Crystal record: Ir2MnTe6 (C2/m)

The starting structure is a calculated one from the Open Quantum Materials Database.

The geometry is from r2SCAN (our DFT code, 500 eV cutoff) under symmetry constraints. Values from PBEsol (our DFT code) and the machine-learned potential PET-OMat-S follow a separate relaxation.

Computing times, on virtual CPUs of a shared AMD EPYC server
Method | k-points | One run
r2SCAN (our DFT code) | 8×6×8 | 1.9 min on 4 CPUs
r2SCAN (VASP) | 8×6×8 | not given
PBEsol (our DFT code) | 8×6×8 | 2.1 min on 2 CPUs
HSEsol (our DFT code) | 4×3×4 | 1.9 min on 4 CPUs
HSE06 (our DFT code) | 8×6×8 | 2 min on 16 CPUs
HSE06 (VASP) | 4×3×4 | not given
PET-OMat-S | n/a | under 1 s on 1 CPU
PBEsol+DMFT (w2dynamics) | 10×6×10 | not given
One run is the wall time to compute the 9-atom cell from scratch, at fixed geometry with those k-points, plus any analysis of its bands, orbitals and charges, which differs between methods. DMFT's k-points and times are for primitive cells, which can have fewer atoms, and one run covers its bands and all the iterations of its loop.

r2SCAN tends to overstate a metal's moments. The formation energy's elemental references include antiferromagnetic fcc Mn. The density of states is a broadened average over interpolated bands, and can be 20% or more from the value at the Fermi level itself. Bulk Ir2MnTe6 was computed with parallel spins. At its relaxed geometry under PBEsol, the lower of two antiparallel starts ends about 20 meV per magnetic atom higher, and no other order was tried. That test may not hold for r2SCAN, which finds much larger moments.

The crystal is monoclinic (C2/m). Its primitive cell in extended XYZ format, in Å:
9
Lattice="0 4.0279 0 -0.0345 0 5.5954 10.0625 -2.014 -0.009" pbc="T T T"
Mn 0 0 0
Te 2.43 0 1.171
Te 7.598 2.014 4.415
Te 4.354 0 4.062
Te 5.674 2.014 1.525
Te 9.111 0 1.611
Te 0.917 2.014 3.976
Ir 6.798 0 2.888
Ir 3.23 2.014 2.699

Property | r2SCAN | PBEsol | PET-OMat-S
Formation energy (eV/atom) | −0.326 | −0.250 | −0.260
Spin moment per atom (μB) | 0.34 | 0.20 | n/a
Volume per atom (Å³) | 25.20 | 23.18 | 23.77
Bulk modulus (GPa) | n/a | 73 | 87
Density of states at E_F (states/eV per atom) | 0.37 | 0.46 | n/a
Shear modulus (GPa) | n/a | 49 | 44
Debye temperature from elasticity (K) | n/a | 261 | 251

It has no band gap in r2SCAN, and the states at the Fermi level are mainly Te p and Ir d. It has none in HSE06 either. Dynamical mean-field theory (PBEsol+DMFT in w2dynamics; U = 6 eV and J = 0.76 eV on Mn d; a static U of 2 eV on Te p) describes the paramagnet at 600 K. Such results depend on U and J, and some true Mott insulators stay metals. The paramagnet is a bad metal, in which d electrons of Mn scatter too strongly to form quasiparticles, so it has no mass enhancement. It has unscreened d moments of up to 3.2 μB.

At 0 K, PBEsol finds no imaginary vibration at the zone centre.